Relaxed structures from a DFT study of interstitial Cr in GeO2 (P3121)

They can include metastable forms and reference structures, such as a clean host or a free molecule. Learned potentials proposed many of the starting structures, and made any amorphous part.

A periodic cell (CrGe24O48, charge +4, atomic moments summing to 1.8 μB), relaxed in r2SCAN:
73
Lattice="-4.9875 -8.6387 0 -9.9751 0 0 0 0 -11.3487" pbc="T T T"
Ge -3.851 -6.411 -11.296
Ge -8.354 -6.163 -11.226
O -6.692 -0.512 -10.919
O -1.716 -0.387 -10.778
O -4.218 -4.834 -10.694
O -8.813 -4.552 -10.739
Ge -8.406 -0.673 -10.33
Cr -10.817 -7.37 -10.247
O -14.028 -7.705 -10.092
O -11.221 -3.116 -10.11
O -6.234 -3.041 -9.969
O -8.861 -7.412 -9.931
Ge -9.964 -4.144 -9.455
Ge -2.767 -0.156 -9.372
Ge -5.303 -4.402 -9.346
O -10.843 -5.72 -9.183
O -8.878 -1.776 -9.093
O -6.428 -5.708 -8.969
O -3.856 -1.46 -8.99
O -11.402 -7.965 -8.725
O -6.853 -8.299 -7.973
O -4.295 -4.038 -7.955
O -9.3 -4.014 -7.839
Ge -6.242 -6.715 -7.501
Ge -11.001 -6.58 -7.547
Ge -3.654 -2.458 -7.509
Ge -8.598 -2.432 -7.43
O -4.536 -6.912 -7.119
O -1.945 -2.6 -7.111
O -6.895 -2.537 -7.086
O -9.437 -6.952 -6.909
O -12.036 -5.866 -6.369
O -9.456 -1.586 -6.165
O -4.422 -1.644 -6.153
O -6.992 -5.936 -6.11
Ge -3.719 -6.137 -5.77
Ge -1.171 -1.855 -5.705
Ge -6.088 -1.87 -5.648
Ge -8.632 -6.166 -5.516
O -6.763 -0.271 -5.306
O -1.802 -0.27 -5.253
O -4.28 -4.563 -5.229
O -9.337 -4.619 -5.07
O -13.729 -7.146 -4.313
O -11.334 -2.852 -4.245
O -6.325 -2.888 -4.224
O -8.797 -7.2 -4.091
Ge -12.708 -8.502 -3.883
Ge -7.768 -8.614 -3.823
Ge -5.26 -4.235 -3.796
Ge -10.288 -4.133 -3.667
O -6.323 -5.567 -3.324
O -3.835 -1.293 -3.331
O -8.756 -1.159 -3.254
O -11.35 -5.39 -2.981
O -11.633 -8.202 -2.485
O -6.736 -8.296 -2.41
O -4.228 -3.931 -2.381
O -9.239 -3.788 -2.275
Ge -6.042 -6.735 -2.057
Ge -3.501 -2.382 -2.002
Ge -8.431 -2.276 -1.959
Ge -11.141 -6.67 -1.84
O -4.355 -6.921 -1.542
O -1.793 -2.554 -1.534
O -6.818 -2.643 -1.414
O -9.727 -6.963 -0.762
O -6.759 -6.153 -0.512
O -4.228 -1.732 -0.492
O -9.3 -1.542 -0.405
O -12.009 -6.488 -0.184
Ge -5.867 -2.096 -0.04
Ge -1.135 -1.926 -0.049

A periodic cell (CrGe24O48, charge +2, atomic moments summing to 3.5 μB), relaxed in r2SCAN:
73
Lattice="-4.9875 -8.6387 0 -9.9751 0 0 0 0 -11.3487" pbc="T T T"
Ge -8.386 -6.055 -11.282
O -6.92 -0.508 -10.926
O -1.745 -0.336 -10.897
O -4.221 -4.722 -10.829
O -9.045 -4.521 -10.775
Cr -10.575 -7.46 -10.516
O -13.999 -7.432 -9.986
O -11.249 -2.933 -9.953
O -8.653 -7.246 -9.926
O -6.287 -3.014 -9.92
Ge -7.948 -0.104 -9.51
Ge -5.231 -4.33 -9.42
Ge -10.145 -4.175 -9.408
Ge -2.663 -0.035 -9.432
O -11.1 -5.625 -9.054
O -6.3 -5.659 -8.975
O -3.789 -1.303 -8.976
O -8.874 -1.387 -8.827
O -11.521 -8.089 -8.589
O -6.687 -8.292 -8.025
O -4.2 -3.954 -8.044
O -9.216 -3.965 -7.934
Ge -11.085 -6.651 -7.587
Ge -3.578 -2.376 -7.569
Ge -6.122 -6.696 -7.546
Ge -8.574 -2.417 -7.405
O -4.438 -6.925 -7.086
O -6.864 -2.583 -7.078
O -1.891 -2.587 -7.103
O -9.457 -6.987 -7.034
O -11.952 -6.011 -6.217
O -6.97 -6.001 -6.167
O -4.371 -1.672 -6.158
O -9.402 -1.69 -6.039
Ge -3.648 -6.224 -5.674
Ge -6.04 -1.907 -5.664
Ge -1.136 -1.897 -5.659
Ge -8.632 -6.249 -5.644
O -6.75 -0.336 -5.284
O -9.288 -4.682 -5.176
O -4.238 -4.644 -5.192
O -1.782 -0.326 -5.196
O -13.751 -7.287 -4.27
O -11.331 -2.951 -4.254
O -6.285 -2.935 -4.255
O -8.823 -7.271 -4.206
Ge -10.269 -4.26 -3.773
Ge -5.256 -4.286 -3.791
Ge -7.721 -0.002 -3.843
Ge -2.813 -0.015 -3.801
O -6.304 -5.648 -3.391
O -8.754 -1.313 -3.294
O -3.842 -1.347 -3.303
O -11.333 -5.564 -3.209
O -11.607 -8.292 -2.484
O -6.826 -8.272 -2.369
O -9.268 -3.951 -2.354
O -4.281 -3.963 -2.352
Ge -6.083 -6.727 -2.028
Ge -11.136 -6.709 -1.92
Ge -8.595 -2.383 -1.905
Ge -3.636 -2.39 -1.892
O -4.42 -6.959 -1.505
O -6.944 -2.749 -1.423
O -1.965 -2.644 -1.397
O -9.625 -6.968 -0.934
O -6.799 -5.946 -0.585
O -9.412 -1.668 -0.505
O -4.485 -1.672 -0.501
O -11.991 -6.361 -0.363
Ge -3.767 -6.33 -0.002
Ge -6.137 -2.053 -0.032
Ge -1.116 -1.908 -0.043

A periodic cell (CrGe24O48, atomic moments summing to 3.4 μB), relaxed in r2SCAN:
73
Lattice="-4.9875 -8.6387 0 -9.9751 0 0 0 0 -11.3487" pbc="T T T"
Ge -6.101 -2.039 -11.27
Ge -1.18 -1.842 -11.298
O -8.958 -4.307 -10.916
O -4.12 -4.774 -10.837
O -6.689 -0.453 -10.662
O -1.92 -0.345 -10.745
Cr -10.445 -7.372 -10.638
O -13.786 -7.372 -10.008
O -6.227 -3.145 -9.914
O -11.226 -2.972 -9.937
Ge -5.217 -4.52 -9.456
Ge -10.058 -4.229 -9.55
O -9.274 -7.879 -9.303
Ge -2.913 -0.259 -9.268
Ge -7.857 -0.057 -9.349
O -11.015 -5.729 -9.184
O -6.306 -5.842 -9.029
O -3.644 -1.847 -9.003
O -8.831 -1.431 -8.919
O -11.85 -8.182 -7.994
O -4.275 -4.267 -7.965
O -9.27 -3.997 -7.977
O -6.805 -8.435 -7.939
Ge -11.048 -6.646 -7.63
Ge -6.207 -6.825 -7.549
Ge -3.589 -2.71 -7.485
Ge -8.626 -2.445 -7.468
O -6.933 -2.653 -7.062
O -4.528 -7.057 -7.048
O -1.906 -2.77 -6.972
O -9.467 -6.873 -6.948
O -11.996 -5.829 -6.384
O -6.967 -5.962 -6.2
O -4.405 -1.808 -6.197
O -9.439 -1.657 -6.122
Ge -3.633 -6.206 -5.784
Ge -6.079 -1.951 -5.682
Ge -1.156 -1.854 -5.664
Ge -8.613 -6.152 -5.6
O -6.712 -0.366 -5.271
O -4.229 -4.636 -5.23
O -1.77 -0.277 -5.19
O -9.194 -4.571 -5.078
O -8.849 -7.315 -4.298
O -13.655 -7.215 -4.334
O -6.287 -2.967 -4.254
O -11.301 -2.811 -4.196
Ge -12.672 -8.588 -3.86
Ge -7.765 -8.592 -3.769
Ge -5.233 -4.309 -3.812
Ge -10.275 -4.154 -3.735
O -6.237 -5.692 -3.408
O -11.448 -5.426 -3.353
O -3.807 -1.301 -3.289
O -8.762 -1.201 -3.276
O -11.55 -8.214 -2.539
O -6.772 -8.232 -2.353
O -4.286 -3.924 -2.364
O -9.346 -3.744 -2.304
Ge -10.962 -6.607 -2.142
Ge -6.1 -6.655 -1.929
O -9.257 -6.38 -1.874
Ge -3.634 -2.356 -1.886
Ge -8.668 -2.205 -1.824
O -4.396 -6.938 -1.501
O -1.98 -2.597 -1.34
O -7.003 -2.514 -1.346
O -6.848 -5.831 -0.579
O -11.797 -6.328 -0.522
O -4.484 -1.66 -0.492
O -9.52 -1.424 -0.485
Ge -13.544 -6.34 -0.077
Ge -8.592 -6.044 -0.145

A periodic cell (CrGe24O48, charge +6), relaxed in r2SCAN:
73
Lattice="-4.9875 -8.6387 0 -9.9751 0 0 0 0 -11.3487" pbc="T T T"
Ge -4.231 -6.424 -11.335
Ge -5.869 -1.884 -11.344
Cr -10.85 -7.134 -11.115
O -8.498 -4.66 -10.827
O -1.545 -0.556 -10.775
O -6.481 -0.181 -10.674
O -4.057 -4.823 -10.636
Ge -7.476 -6.044 -10.515
O -11.112 -3.346 -10.289
O -8.471 -7.433 -10.111
O -14.079 -7.607 -10.036
O -6.22 -2.979 -10.017
O -10.6 -6.098 -9.858
Ge -9.843 -4.351 -9.706
Ge -2.677 -0.277 -9.484
Ge -5.158 -4.24 -9.385
Ge -7.982 -0.156 -9.413
O -6.384 -5.646 -9.056
O -8.767 -1.669 -9.089
O -3.878 -1.452 -9.005
O -11.864 -8.297 -8.161
O -6.782 -8.362 -8.047
O -9.337 -4.164 -8.039
O -4.41 -3.953 -7.85
Ge -6.323 -6.779 -7.51
Ge -8.735 -2.559 -7.524
Ge -3.74 -2.352 -7.473
O -4.635 -6.733 -7.101
O -2.053 -2.553 -7.069
O -7.059 -2.738 -7.033
Ge -11.446 -7.511 -6.684
O -9.726 -7.168 -6.748
O -9.525 -1.597 -6.279
O -7.211 -5.979 -6.225
O -4.622 -1.521 -6.186
O -12.167 -6.063 -6.034
Ge -8.86 -6.089 -5.667
Ge -3.922 -6.009 -5.651
Ge -6.25 -1.945 -5.699
Ge -1.223 -1.76 -5.742
O -6.927 -0.211 -5.436
O -1.917 -0.168 -5.284
O -9.37 -4.495 -5.221
O -4.428 -4.426 -5.126
O -14.102 -7.197 -4.321
O -11.328 -2.69 -4.241
O -6.446 -2.737 -4.152
O -8.973 -7.157 -4.027
Ge -12.92 -8.417 -3.894
Ge -2.807 0 -3.792
Ge -5.374 -4.065 -3.667
Ge -10.226 -3.952 -3.747
O -6.413 -5.449 -3.251
O -8.791 -1.165 -3.326
O -3.896 -1.243 -3.252
O -11.151 -5.375 -3.174
O -11.552 -8.16 -2.795
Ge -10.38 -6.881 -2.845
O -6.868 -8.158 -2.378
O -9.053 -3.773 -2.447
O -4.34 -3.831 -2.26
Ge -5.909 -6.724 -2.183
Ge -3.511 -2.323 -1.886
Ge -8.412 -2.217 -1.946
O -4.228 -6.971 -1.675
O -1.802 -2.574 -1.573
O -6.719 -2.27 -1.466
O -9.79 -7.028 -1.069
O -9.235 -1.645 -0.492
O -12.183 -6.549 -0.367
O -6.179 -6.244 -0.365
O -4.205 -1.572 -0.413
Ge -10.915 -2.033 -0.131

A periodic cell (CrGe24O48, charge +1, atomic moments summing to 4.1 μB), relaxed in r2SCAN:
73
Lattice="-4.9875 -8.6387 0 -9.9751 0 0 0 0 -11.3487" pbc="T T T"
Ge -11.081 -1.967 -11.347
Ge -6.095 -1.993 -11.347
O -4.19 -4.734 -10.844
O -9.017 -4.555 -10.784
O -6.747 -0.423 -10.765
O -1.699 -0.389 -10.833
Cr -10.607 -7.217 -10.623
O -8.676 -7.291 -10.011
O -11.307 -3.082 -9.978
O -13.866 -7.396 -9.95
O -6.286 -3.035 -9.945
Ge -5.232 -4.356 -9.452
Ge -10.155 -4.293 -9.429
Ge -7.893 -0.111 -9.396
Ge -2.702 -0.047 -9.433
O -11.031 -5.851 -9.096
O -6.302 -5.683 -8.997
O -3.83 -1.317 -8.98
O -8.88 -1.47 -8.925
O -11.765 -8.307 -8.081
O -4.222 -3.973 -8.055
O -6.739 -8.282 -8.014
O -9.308 -4.018 -7.914
Ge -3.629 -2.386 -7.569
Ge -11.113 -6.765 -7.51
Ge -6.139 -6.693 -7.545
Ge -8.638 -2.449 -7.453
O -4.458 -6.916 -7.073
O -6.939 -2.653 -7.061
O -1.94 -2.564 -7.101
O -9.454 -7.015 -6.989
O -6.973 -5.968 -6.171
O -11.959 -5.909 -6.236
O -4.442 -1.673 -6.173
O -9.442 -1.655 -6.1
Ge -3.644 -6.188 -5.684
Ge -6.114 -1.911 -5.682
Ge -1.169 -1.854 -5.677
Ge -8.63 -6.22 -5.631
O -6.787 -0.335 -5.263
O -9.257 -4.634 -5.181
O -4.236 -4.604 -5.202
O -1.813 -0.284 -5.202
O -13.769 -7.254 -4.277
O -11.332 -2.9 -4.262
O -6.314 -2.93 -4.251
O -8.824 -7.228 -4.176
Ge -12.758 -8.631 -3.834
Ge -7.802 -8.618 -3.78
Ge -5.255 -4.261 -3.798
Ge -10.263 -4.211 -3.794
O -6.263 -5.654 -3.394
O -11.349 -5.528 -3.299
O -8.816 -1.295 -3.278
O -3.836 -1.323 -3.291
O -11.648 -8.28 -2.487
O -6.786 -8.266 -2.37
O -9.254 -3.934 -2.365
O -4.276 -3.943 -2.358
Ge -11.069 -6.691 -2.032
Ge -6.015 -6.73 -2.028
Ge -8.598 -2.363 -1.887
Ge -3.613 -2.378 -1.889
O -4.356 -7.012 -1.501
O -6.922 -2.627 -1.416
O -1.935 -2.631 -1.41
O -9.518 -6.959 -1.135
O -6.705 -5.946 -0.575
O -11.933 -6.271 -0.454
O -9.401 -1.694 -0.457
O -4.432 -1.669 -0.477
Ge -3.703 -6.339 -0.012
Ge -8.346 -6.076 -0.025

A periodic cell (CrGe24O48, charge +3, atomic moments summing to 2.7 μB), relaxed in r2SCAN:
73
Lattice="-4.9875 -8.6387 0 -9.9751 0 0 0 0 -11.3487" pbc="T T T"
Ge -3.888 -6.39 -11.339
Ge -8.322 -6.154 -11.207
O -6.677 -0.419 -10.884
O -1.764 -0.378 -10.876
O -4.281 -4.788 -10.782
O -8.827 -4.545 -10.754
Cr -10.747 -7.301 -10.403
O -14.092 -7.587 -10.051
O -11.168 -2.999 -10.027
O -8.766 -7.383 -9.917
O -6.27 -2.986 -9.934
Ge -7.963 -0.187 -9.594
Ge -9.98 -4.142 -9.47
Ge -5.303 -4.357 -9.391
Ge -2.716 -0.15 -9.419
O -10.851 -5.706 -9.196
O -6.4 -5.688 -8.996
O -3.825 -1.426 -8.978
O -8.782 -1.518 -8.893
O -11.598 -7.957 -8.691
O -6.761 -8.331 -8.021
O -4.268 -4.024 -8.006
O -9.237 -3.987 -7.893
Ge -6.215 -6.727 -7.552
Ge -11.08 -6.593 -7.592
Ge -3.617 -2.454 -7.532
Ge -8.559 -2.443 -7.371
O -4.519 -6.925 -7.113
O -1.918 -2.636 -7.103
O -9.513 -7.01 -6.97
O -6.854 -2.59 -7.038
O -12.048 -5.853 -6.371
O -7.03 -5.994 -6.175
O -4.378 -1.672 -6.147
O -9.429 -1.649 -6.081
Ge -3.712 -6.162 -5.746
Ge -1.16 -1.896 -5.686
Ge -8.671 -6.24 -5.592
Ge -6.039 -1.894 -5.623
O -6.742 -0.304 -5.296
O -4.291 -4.594 -5.218
O -1.814 -0.319 -5.248
O -9.347 -4.679 -5.144
O -13.711 -7.198 -4.315
O -8.833 -7.27 -4.162
O -11.329 -2.901 -4.241
O -6.3 -2.91 -4.21
Ge -12.702 -8.566 -3.867
Ge -5.26 -4.265 -3.774
Ge -2.824 -0.037 -3.835
Ge -10.259 -4.185 -3.713
O -6.321 -5.625 -3.383
O -3.845 -1.367 -3.316
O -8.748 -1.226 -3.287
O -11.343 -5.453 -3.088
O -11.613 -8.224 -2.488
O -6.804 -8.317 -2.416
O -4.246 -3.976 -2.352
O -9.198 -3.865 -2.345
Ge -6.075 -6.769 -2.086
Ge -11.186 -6.66 -1.866
Ge -3.551 -2.414 -1.927
Ge -8.524 -2.296 -1.908
O -4.4 -6.96 -1.563
O -1.865 -2.637 -1.453
O -6.863 -2.625 -1.435
O -9.75 -6.893 -0.764
O -6.764 -6.103 -0.569
O -4.336 -1.716 -0.483
O -9.335 -1.614 -0.469
O -12.074 -6.417 -0.266
Ge -11.035 -1.901 -0.072
Ge -5.993 -2.041 -0.038

A periodic cell (CrGe24O48, charge +5, atomic moments summing to 0.9 μB), relaxed in r2SCAN:
73
Lattice="-4.9875 -8.6387 0 -9.9751 0 0 0 0 -11.3487" pbc="T T T"
Ge -5.873 -1.908 -11.344
Cr -10.642 -7.146 -11.012
O -8.602 -4.624 -10.757
O -1.572 -0.514 -10.76
O -4.011 -4.856 -10.707
O -6.449 -0.241 -10.684
Ge -7.573 -6.017 -10.538
O -11.166 -3.278 -10.252
O -8.579 -7.435 -10.118
O -6.193 -3.057 -10.054
O -13.952 -7.581 -10.035
O -10.678 -6.067 -9.732
Ge -9.954 -4.344 -9.643
Ge -5.15 -4.35 -9.468
Ge -2.74 -0.276 -9.494
Ge -7.895 -0.18 -9.439
O -6.438 -5.681 -9.075
O -8.75 -1.657 -9.092
O -3.919 -1.478 -9.036
O -11.805 -8.414 -8.118
O -6.902 -8.345 -8.035
O -9.421 -4.118 -7.99
O -4.409 -4.019 -7.925
Ge -6.375 -6.775 -7.516
Ge -8.772 -2.525 -7.52
Ge -3.783 -2.408 -7.519
O -4.684 -6.783 -7.116
O -2.097 -2.549 -7.078
O -7.112 -2.75 -6.995
Ge -11.426 -7.531 -6.686
O -9.712 -7.163 -6.705
O -9.585 -1.552 -6.297
O -12.19 -6.055 -6.16
O -7.225 -5.963 -6.214
O -4.644 -1.57 -6.226
Ge -1.278 -1.737 -5.75
Ge -3.927 -6.039 -5.698
Ge -6.266 -1.95 -5.691
Ge -8.861 -6.08 -5.61
O -6.902 -0.207 -5.412
O -1.951 -0.145 -5.275
O -9.351 -4.464 -5.211
O -4.452 -4.458 -5.18
O -14.044 -7.193 -4.343
O -11.355 -2.684 -4.256
O -6.419 -2.753 -4.145
O -8.97 -7.114 -3.981
Ge -12.886 -8.402 -3.86
Ge -7.789 -8.577 -3.757
Ge -10.253 -3.947 -3.757
Ge -5.356 -4.101 -3.689
O -11.17 -5.392 -3.255
O -8.751 -1.173 -3.331
O -3.883 -1.21 -3.26
O -6.382 -5.475 -3.245
O -11.514 -8.161 -2.775
Ge -10.381 -6.84 -2.732
O -6.826 -8.152 -2.359
O -9.108 -3.762 -2.432
O -4.275 -3.836 -2.324
Ge -5.957 -6.671 -2.038
Ge -3.504 -2.309 -1.915
Ge -8.424 -2.221 -1.935
O -4.256 -6.982 -1.656
O -1.797 -2.543 -1.568
O -6.737 -2.336 -1.452
O -9.636 -6.999 -1.076
O -11.98 -6.516 -0.482
O -9.252 -1.616 -0.495
O -6.315 -6.122 -0.365
O -4.212 -1.592 -0.436
Ge -10.93 -1.995 -0.117
Ge -3.78 -6.461 -0.042

A periodic cell (CrGe24O48, charge +6), relaxed in r2SCAN:
73
Lattice="-4.9875 -8.6387 0 -9.9751 0 0 0 0 -11.3487" pbc="T T T"
Ge -5.957 -1.884 -11.299
O -8.634 -4.608 -11.206
Ge -4.839 -6.703 -10.908
O -6.847 -0.46 -10.779
O -1.626 -0.509 -10.765
O -3.993 -4.996 -10.498
Cr -12.136 -4.939 -10.279
O -11.099 -3.41 -10.298
O -8.626 -7.278 -10.051
O -6.284 -3.146 -10.055
Ge -9.174 -3.484 -9.984
O -14.161 -7.751 -9.67
Ge -2.857 -0.119 -9.518
Ge -7.946 -0.351 -9.423
Ge -5.249 -4.29 -9.265
O -5.996 -5.913 -9.157
O -3.941 -1.426 -9.055
O -8.761 -1.943 -9.033
O -11.804 -5.625 -8.927
O -9.195 -4.263 -8.357
O -6.862 -8.418 -8.083
O -7.042 -0.022 -7.95
O -4.349 -3.918 -7.846
Ge -6.253 -6.866 -7.586
Ge -3.795 -2.264 -7.486
Ge -8.789 -2.94 -7.242
O -2.111 -2.517 -7.097
O -7.07 -2.847 -6.909
O -9.87 -7.194 -6.84
Ge -11.579 -7.558 -6.694
O -4.725 -7.037 -6.748
O -7.283 -5.905 -6.527
O -9.545 -1.665 -6.308
O -4.687 -1.478 -6.184
O -12.275 -6.133 -5.963
Ge -8.877 -6.128 -5.87
Ge -1.269 -1.679 -5.81
Ge -6.303 -1.893 -5.65
O -9.358 -4.416 -5.576
Ge -3.997 -6.071 -5.474
O -1.927 -0.089 -5.389
O -6.975 -0.183 -5.276
O -4.525 -4.448 -5.146
O -11.317 -2.638 -4.314
O -8.817 -7.031 -4.206
O -6.458 -2.677 -4.086
Ge -10.183 -3.921 -4.002
O -13.966 -7.065 -3.893
Ge -7.654 -8.456 -3.819
Ge -5.415 -4.043 -3.657
Ge -12.691 -8.338 -3.606
O -10.986 -5.39 -3.43
O -3.833 -1 -3.262
O -6.243 -5.533 -3.185
O -8.714 -0.937 -2.918
Ge -10.08 -6.736 -2.79
O -8.958 -3.74 -2.75
O -6.42 -8.259 -2.586
O -11.271 -8.018 -2.643
O -4.277 -3.742 -2.363
Ge -5.417 -6.837 -2.344
Ge -3.621 -2.174 -1.966
Ge -8.379 -2.335 -1.895
O -1.921 -2.566 -1.608
O -8.912 -6.934 -1.527
O -6.73 -2.556 -1.393
O -4.108 -7.052 -1.163
O -6.383 -6.362 -0.461
O -4.276 -1.623 -0.398
O -9.337 -2.129 -0.305
Ge -1.154 -1.984 -0.182
Ge -8.159 -6.291 -0.072
O -11.619 -5.892 -0.037

A periodic cell (CrGe24O48, charge +6), relaxed in HSE06:
73
Lattice="-4.9875 -8.6387 0 -9.9751 0 0 0 0 -11.3487" pbc="T T T"
Ge -4.304 -6.415 -11.302
Cr -10.884 -7.135 -11.166
O -8.482 -4.676 -10.791
O -1.547 -0.615 -10.703
O -6.503 -0.162 -10.672
O -4.09 -4.843 -10.612
Ge -7.467 -6.027 -10.452
O -11.099 -3.393 -10.366
O -14.062 -7.606 -10.065
O -8.394 -7.419 -10.058
O -6.193 -2.965 -10.042
O -10.569 -6.123 -9.94
Ge -9.843 -4.341 -9.748
Ge -5.157 -4.202 -9.393
Ge -2.631 -0.243 -9.431
Ge -7.971 -0.103 -9.397
O -8.723 -1.605 -9.077
O -6.369 -5.613 -9.032
O -3.826 -1.388 -8.953
O -11.902 -8.192 -8.169
O -9.376 -4.097 -8.105
O -6.715 -8.315 -8.04
O -4.416 -3.888 -7.894
Ge -8.762 -2.529 -7.559
Ge -6.281 -6.755 -7.487
Ge -3.743 -2.326 -7.474
O -4.626 -6.68 -7.067
O -7.125 -2.742 -7.023
O -2.105 -2.553 -7.005
Ge -11.44 -7.538 -6.664
O -9.739 -7.211 -6.689
O -9.578 -1.635 -6.321
O -7.223 -6.035 -6.229
O -4.68 -1.553 -6.226
O -12.154 -6.111 -6.019
Ge -8.843 -6.142 -5.663
Ge -6.274 -1.983 -5.731
Ge -1.226 -1.809 -5.714
Ge -3.88 -6.036 -5.623
O -6.944 -0.249 -5.47
O -9.342 -4.571 -5.222
O -1.897 -0.243 -5.223
O -4.413 -4.487 -5.098
O -14.041 -7.225 -4.33
O -11.266 -2.764 -4.255
O -6.402 -2.764 -4.202
O -8.932 -7.178 -4.011
Ge -12.892 -8.445 -3.915
Ge -10.181 -4.013 -3.772
Ge -2.756 -0.002 -3.755
Ge -5.362 -4.074 -3.687
O -8.753 -1.162 -3.334
O -11.065 -5.414 -3.172
O -6.384 -5.428 -3.218
O -3.856 -1.198 -3.216
O -11.524 -8.16 -2.871
Ge -10.344 -6.922 -2.864
O -9.038 -3.748 -2.494
O -6.827 -8.11 -2.386
O -4.371 -3.777 -2.292
Ge -5.926 -6.676 -2.142
Ge -8.465 -2.206 -1.958
Ge -3.563 -2.301 -1.879
O -4.268 -6.892 -1.632
O -1.886 -2.528 -1.546
O -6.807 -2.234 -1.432
O -9.81 -7.088 -1.093
O -9.327 -1.659 -0.552
O -12.172 -6.536 -0.41
O -4.289 -1.579 -0.436
O -6.216 -6.241 -0.327
Ge -10.969 -2.04 -0.14
Ge -5.927 -1.869 -0.011

A periodic cell (CrGe24O48, charge +5, net moment 1 μB), relaxed in HSE06:
73
Lattice="-4.9875 -8.6387 0 -9.9751 0 0 0 0 -11.3487" pbc="T T T"
Cr -10.661 -7.143 -11.035
O -4.036 -4.899 -10.689
O -8.599 -4.622 -10.715
O -1.588 -0.552 -10.723
O -6.45 -0.234 -10.662
Ge -7.576 -5.992 -10.51
O -11.152 -3.298 -10.295
O -8.537 -7.413 -10.114
O -6.159 -3.049 -10.095
O -13.922 -7.6 -10.04
O -10.656 -6.066 -9.788
Ge -9.958 -4.328 -9.665
Ge -5.146 -4.324 -9.491
Ge -2.717 -0.231 -9.474
Ge -7.87 -0.158 -9.413
O -6.427 -5.648 -9.072
O -8.705 -1.615 -9.066
O -3.872 -1.418 -9.008
O -11.807 -8.348 -8.12
O -6.871 -8.282 -8.056
O -9.467 -4.061 -8.032
O -4.41 -3.958 -7.984
Ge -6.354 -6.741 -7.518
Ge -8.801 -2.506 -7.536
Ge -3.783 -2.383 -7.54
O -4.7 -6.741 -7.087
O -7.179 -2.755 -6.977
O -2.145 -2.537 -7.031
Ge -11.419 -7.565 -6.659
O -9.732 -7.195 -6.643
O -9.638 -1.583 -6.329
O -4.699 -1.606 -6.28
O -7.247 -6.005 -6.232
O -12.201 -6.123 -6.145
Ge -3.91 -6.08 -5.672
Ge -6.28 -1.994 -5.721
Ge -1.288 -1.776 -5.728
Ge -8.845 -6.128 -5.602
O -6.911 -0.255 -5.431
O -9.333 -4.54 -5.198
O -4.428 -4.524 -5.152
O -1.937 -0.208 -5.223
O -13.99 -7.232 -4.347
O -11.299 -2.747 -4.276
O -6.368 -2.785 -4.195
O -8.93 -7.133 -3.97
Ge -12.855 -8.437 -3.878
Ge -10.212 -3.987 -3.773
Ge -7.737 -8.577 -3.724
Ge -5.332 -4.112 -3.705
O -8.716 -1.166 -3.322
O -6.332 -5.46 -3.222
O -11.09 -5.413 -3.228
O -3.831 -1.175 -3.231
O -11.488 -8.151 -2.84
Ge -10.347 -6.874 -2.754
O -9.096 -3.729 -2.47
O -6.79 -8.099 -2.369
O -4.291 -3.785 -2.355
Ge -5.969 -6.626 -2.001
Ge -3.537 -2.291 -1.912
Ge -8.469 -2.205 -1.933
O -4.303 -6.941 -1.591
O -1.862 -2.505 -1.537
O -6.811 -2.287 -1.422
O -9.671 -7.023 -1.089
O -12.003 -6.541 -0.476
O -9.328 -1.631 -0.532
O -4.278 -1.595 -0.468
O -6.396 -6.073 -0.379
Ge -10.975 -1.995 -0.118
Ge -3.774 -6.475 -0.012
Ge -5.911 -1.891 -0.014

A periodic cell (CrGe24O48, charge +3, net moment 3 μB), relaxed in HSE06:
73
Lattice="-4.9875 -8.6387 0 -9.9751 0 0 0 0 -11.3487" pbc="T T T"
Ge -3.881 -6.407 -11.326
Ge -8.349 -6.164 -11.235
O -4.277 -4.84 -10.756
O -6.674 -0.431 -10.843
O -1.764 -0.423 -10.833
O -8.828 -4.589 -10.732
Cr -10.747 -7.3 -10.403
O -14.053 -7.608 -10.074
O -11.125 -3.032 -10.052
O -8.757 -7.391 -9.962
O -6.232 -3.006 -9.976
Ge -7.941 -0.17 -9.569
Ge -9.968 -4.159 -9.481
Ge -5.277 -4.344 -9.401
Ge -2.705 -0.123 -9.413
O -10.826 -5.711 -9.189
O -6.356 -5.642 -8.955
O -8.737 -1.474 -8.861
O -3.794 -1.371 -8.943
O -11.61 -7.925 -8.686
O -6.766 -8.254 -8.057
O -4.26 -3.959 -8.05
O -9.243 -3.947 -7.933
Ge -11.088 -6.583 -7.602
Ge -6.215 -6.688 -7.545
Ge -3.625 -2.421 -7.537
Ge -8.576 -2.435 -7.381
O -4.557 -6.904 -7.071
O -1.959 -2.614 -7.08
O -9.557 -6.992 -6.962
O -6.907 -2.588 -7.004
O -12.084 -5.884 -6.422
O -7.078 -6.017 -6.199
O -4.427 -1.701 -6.174
O -9.467 -1.695 -6.108
Ge -3.702 -6.188 -5.739
Ge -1.169 -1.93 -5.681
Ge -8.685 -6.273 -5.602
Ge -6.054 -1.923 -5.625
O -4.269 -4.652 -5.189
O -6.724 -0.357 -5.25
O -1.81 -0.381 -5.222
O -9.361 -4.75 -5.117
O -13.645 -7.224 -4.341
O -11.291 -2.948 -4.27
O -8.797 -7.312 -4.21
O -6.247 -2.943 -4.236
Ge -12.667 -8.572 -3.857
Ge -5.226 -4.273 -3.778
Ge -2.791 -0.038 -3.833
Ge -10.243 -4.207 -3.719
O -6.264 -5.611 -3.354
O -3.794 -1.338 -3.287
O -8.705 -1.197 -3.262
O -11.302 -5.436 -3.038
O -6.778 -8.27 -2.452
O -11.608 -8.178 -2.497
O -4.24 -3.93 -2.377
O -9.198 -3.823 -2.386
Ge -6.073 -6.749 -2.077
Ge -11.195 -6.647 -1.857
Ge -3.573 -2.391 -1.922
Ge -8.557 -2.279 -1.914
O -4.431 -6.932 -1.523
O -6.925 -2.584 -1.401
O -1.924 -2.611 -1.409
O -9.773 -6.866 -0.771
O -6.825 -6.122 -0.599
O -4.397 -1.716 -0.517
O -9.394 -1.632 -0.506
O -12.083 -6.439 -0.271
Ge -11.056 -1.919 -0.06
Ge -6.022 -2.037 -0.046
